Monoclinic Ti3Co2NiGeSi2 from first principles

This crystal was built from Ti3Co3GeSi2 (P-6; itself made from TiCoSi by substitution) by replacing 33.3% of the Co by Ni in an ordered pattern.

PBEsol: plane-wave DFT (Quantum ESPRESSO), gave the structure
MACE-MPA-0: machine-learned potential, relaxed for itself
r2SCAN: meta-GGA DFT (VASP), at the PBEsol geometry
PBE: plane-wave DFT (VASP), relaxed for itself

Computing times, on virtual CPUs of a shared server
Method | k-points | One run
PBEsol (Quantum ESPRESSO) | 6×6×9 | 2.7 min on 8 CPUs
PBE (VASP) | 6×6×9 | not given
r2SCAN (VASP) | 6×6×9 | not given
MACE-MPA-0 | n/a | under 1 s on 1 CPU
One run is the wall time to compute the 9-atom cell from scratch, at fixed geometry with those k-points, plus any analysis of its bands, orbitals and charges, which differs between methods.

The density of states is a broadened average over interpolated bands, and can be 20% or more from the value at the Fermi level itself. The properties listed below are for a state with no moment on Co or Ni.

The crystal is monoclinic (Pm). Its primitive cell in POSCAR format:
Ti3Co2NiGeSi2
1.0
3.0291 -5.2106 0
-6.0621 -0.0022 0
0 0 -3.6576
Si Ti Ni Co Ge
2 3 1 2 1
Direct
0.3329 0.6672 0
0.6666 0.3315 0.5
0.0981 0.7584 0.5
0.6613 0.9089 0.5
0.2395 0.3381 0.5
0.6581 0.5679 0
0.4301 0.0861 0
0.9126 0.341 0
0.0009 0.0009 0

Method | Formation energy (eV/atom) | Volume per atom (Å³) | Bulk modulus (GPa) | Density of states within 0.4 eV of E_F (states/eV per atom)
PBEsol | −0.797 | 12.84 | n/a | 0.76
MACE-MPA-0 | −0.743 | 13.32 | 181 | n/a
r2SCAN | n/a | n/a | n/a | 0.68
PBE | −0.734 | 13.32 | n/a | 0.80

It has no band gap in PBEsol, and the states at the Fermi level are mainly Ti d and Co d.

At 0 K, MACE-MPA-0 finds it unstable, with imaginary vibration in a supercell of 72 atoms (down to 80i cm⁻¹). Its PBEsol energy of mixing from Ti3Co3GeSi2 and Ti3Ni3GeSi2 in the P-6 structure is +4 meV/atom.